Relaxed structures: SnGe2N4

Biaxial strain was applied to SnGe2N4 in the (001) plane. Positive strain is tensile. The atoms and the rest of the lattice relaxed, so that the only stress is the imposed one.

SnGe2N4 (Imma), relaxed in PBE (VASP):
{"group": "Imma", "cell": {"a": 6.072, "b": 6.116, "c": 8.593}, "sites": [["Ge", "4d", 0.25, 0.25, 0.75], ["Ge", "4e", 0, 0.25, 0.3809], ["N", "8h", 0, 0.0187, 0.7489], ["N", "8i", 0.2474, 0.25, 0.9874], ["Sn", "4a", 0, 0, 0]]}

SnGe2N4 (Imma), -0.75% biaxial strain in the (001) plane, relaxed in PBE (VASP):
{"group": "Imma", "cell": {"a": 6.026, "b": 6.071, "c": 8.646}, "sites": [["Ge", "4d", 0.25, 0.25, 0.75], ["Ge", "4e", 0, 0.25, 0.3805], ["N", "8h", 0, 0.018, 0.7498], ["N", "8i", 0.2487, 0.25, 0.9869], ["Sn", "4a", 0, 0, 0]]}

SnGe2N4 (Imma), +0.75% biaxial strain in the (001) plane, relaxed in PBE (VASP):
{"group": "Imma", "cell": {"a": 6.118, "b": 6.162, "c": 8.54}, "sites": [["Ge", "4d", 0.25, 0.25, 0.75], ["Ge", "4e", 0, 0.25, 0.3813], ["N", "8h", 0, 0.0193, 0.748], ["N", "8i", 0.2462, 0.25, 0.9878], ["Sn", "4a", 0, 0, 0]]}

SnGe2N4 (Imma), +1.5% biaxial strain in the (001) plane, relaxed in PBE (VASP):
{"group": "Imma", "cell": {"a": 6.163, "b": 6.208, "c": 8.488}, "sites": [["Ge", "4d", 0.25, 0.25, 0.75], ["Ge", "4e", 0, 0.25, 0.3817], ["N", "8h", 0, 0.0198, 0.7471], ["N", "8i", 0.245, 0.25, 0.9883], ["Sn", "4a", 0, 0, 0]]}

SnGe2N4 (Imma), +1.5% biaxial strain in the (001) plane, other dimensions held, relaxed in PBE (VASP):
{"group": "Imma", "cell": {"a": 6.163, "b": 6.208, "c": 8.593}, "sites": [["Ge", "4d", 0.25, 0.25, 0.75], ["Ge", "4e", 0, 0.25, 0.3817], ["N", "8h", 0, 0.0198, 0.7484], ["N", "8i", 0.2457, 0.25, 0.9878], ["Sn", "4a", 0, 0, 0]]}
